Relaxed structures: Cd2HgSe3

One point defect at a time was put into Cd2HgSe3: Se interstitial; Cu interstitial. The perfect cell has 30 atoms. Its lattice was held, and the atoms relaxed.

Cd2HgSe3 (Cm), relaxed in r2SCAN:
{"group": "Cm", "cell": {"a": 7.53, "b": 13.045, "c": 4.355, "beta": 125.34}, "sites": [["Cd", "4b", 0.4993, 0.3331, 0.9994], ["Hg", "2a", 0.0006, 0.5, 0.0005], ["Se", "2a", 0.2469, 0, 0.2469], ["Se", "4b", 0.2519, 0.3322, 0.252]]}

Cd2HgSe3 (started in Cm), relaxed in PBEsol (doubtful: it relaxed to a cell whose proportions differ from the given one's by over 8%):
{"group": "Imm2", "cell": {"a": 4.319, "b": 12.937, "c": 6.092}, "sites": [["Cd", "4d", 0, 0.167, 0.0004], ["Hg", "2b", 0, 0.5, 0], ["Se", "2a", 0, 0, 0.7531], ["Se", "4d", 0, 0.3325, 0.7481]]}

A neutral Se interstitial in Cd2HgSe3 (Cm), 30-atom cell, relaxed in r2SCAN:
31
Lattice="6.5323 -6.5226 3.0713 6.5323 6.5226 3.0713 -8.7097 0 6.1425" pbc="T T T"
Se 2.055 2.231 1.422
Se 2.268 -2.323 1.665
Hg 2.057 0.029 2.866
Hg -2.104 -0.143 3.124
Hg 6.372 0.021 3.067
Cd 6.252 -4.101 3.176
Se -4.361 -0.037 4.494
Se 8.563 0.055 4.532
Se 4.418 4.328 4.494
Se 0.042 -0.044 4.628
Se 4.188 0.037 4.551
Se 4.206 -4.343 4.822
Cd 8.836 -2.124 5.978
Cd -4.496 2.079 6.044
Cd -0.175 2.217 5.995
Cd 4.241 2.21 6.023
Cd -0.05 -2.222 6.135
Cd -4.411 -2.107 6.13
Cd 4.218 -2.07 6.107
Cd 8.697 2.045 6.258
Se 6.539 -2.281 7.38
Se -2.301 2.128 7.546
Se 2.026 2.389 7.466
Se -2.231 -2.129 7.621
Se 6.397 2.216 7.581
Se 2.091 -2.2 7.663
Hg 6.544 -0.1 8.76
Hg 1.947 0.159 8.76
Cd -2.01 4.069 9.271
Se 5.449 -0.248 11.135
Se 3.119 0.257 11.115

A neutral Se interstitial in Cd2HgSe3 (Cm), 30-atom cell, relaxed in PBEsol (doubtful: it relaxed to a cell whose proportions differ from the given one's by over 8%):
31
Lattice="6.4782 -6.4684 3.0458 6.4782 6.4684 3.0458 -8.6377 0 6.0916" pbc="T T T"
Se 2.03 2.196 1.406
Se 2.239 -2.297 1.648
Hg 2.043 0.024 2.873
Hg 6.349 0.02 3.034
Cd 6.197 -4.079 3.134
Hg -2.118 -0.143 3.091
Se 4.383 4.297 4.447
Se -4.359 -0.028 4.459
Se 4.172 0.036 4.504
Se 8.521 0.048 4.503
Se 0.021 -0.048 4.585
Se 4.172 -4.311 4.78
Cd 8.755 -2.128 5.929
Cd -0.166 2.192 5.946
Cd -4.459 2.078 5.997
Cd 4.21 2.196 5.962
Cd -0.048 -2.208 6.083
Cd -4.383 -2.086 6.079
Cd 4.172 -2.052 6.053
Cd 8.626 2.034 6.201
Se 6.478 -2.273 7.311
Se 2.019 2.373 7.401
Se -2.278 2.111 7.483
Se 6.346 2.197 7.509
Se 2.071 -2.166 7.603
Se -2.216 -2.113 7.554
Hg 6.463 -0.105 8.677
Hg 1.952 0.177 8.716
Cd -1.99 4.056 9.17
Se 5.456 -0.212 11.066
Se 3.083 0.212 11.066

A neutral Cu interstitial in Cd2HgSe3 (Cm), 30-atom cell, relaxed in r2SCAN:
31
Lattice="6.5323 -6.5226 3.0713 6.5323 6.5226 3.0713 -8.7097 0 6.1425" pbc="T T T"
Se 2.193 -2.185 1.486
Se 2.261 2.223 1.532
Hg 2.185 -0.003 3.016
Hg -2.194 -0.095 3.112
Se 4.354 -4.544 4.386
Se 4.371 4.309 4.546
Se -4.381 -0.043 4.597
Se 0.021 0.001 4.579
Se 4.374 -0.041 4.552
Se 8.617 0.024 4.65
Cu 10.875 0.612 5.252
Cd 4.374 -2.306 5.907
Cd -4.343 -2.229 6.109
Cd -0.022 -2.165 6.082
Cd -4.333 2.138 6.091
Cd 4.317 2.133 6.053
Cd 0.02 2.171 6.085
Cd 8.53 2.243 6.131
Cd 8.706 -2.15 6.152
Se 2.222 -2.34 7.471
Se 6.463 -2.264 7.541
Se -2.162 -2.163 7.624
Se 2.174 2.192 7.587
Se -2.152 2.282 7.589
Se 6.422 2.184 7.658
Hg 2.176 -0.159 8.912
Hg 6.607 -0.091 9.047
Hg -2.256 0.091 9.035
Cd -2.01 -4.271 9.197
Cd -2.158 4.399 9.201
Se 4.426 0.048 10.771

A neutral Cu interstitial in Cd2HgSe3 (Cm), 30-atom cell, relaxed in PBEsol (doubtful: it relaxed to a cell whose proportions differ from the given one's by over 8%):
31
Lattice="6.4782 -6.4684 3.0458 6.4782 6.4684 3.0458 -8.6377 0 6.0916" pbc="T T T"
Se 2.161 -2.176 1.437
Se 2.2 2.168 1.476
Hg 2.158 -0.022 2.977
Hg -2.183 -0.081 3.08
Se 4.317 -4.431 4.434
Se 0.015 -0.01 4.52
Se 4.309 -0.029 4.514
Se 8.623 -0.022 4.518
Se 4.314 4.281 4.497
Se -4.345 -0.032 4.564
Cu 10.8 0.584 5.427
Cd -4.308 -2.203 6.05
Cd -0.013 -2.153 6.019
Cd 4.319 -2.208 5.953
Cd -4.304 2.131 6.046
Cd 0.003 2.133 6.024
Cd 4.307 2.128 6.002
Cd 8.535 2.192 6.024
Cd 8.636 -2.165 6.05
Se -2.15 -2.166 7.535
Se 2.169 -2.248 7.481
Se 6.443 -2.248 7.481
Se -2.146 2.229 7.523
Se 2.158 2.167 7.514
Se 6.431 2.179 7.539
Hg 2.186 -0.07 8.9
Hg 6.568 -0.059 8.962
Hg -2.229 0.053 8.997
Cd -2.053 -4.258 9.088
Cd -2.164 4.331 9.102
Se 4.344 0.007 10.626
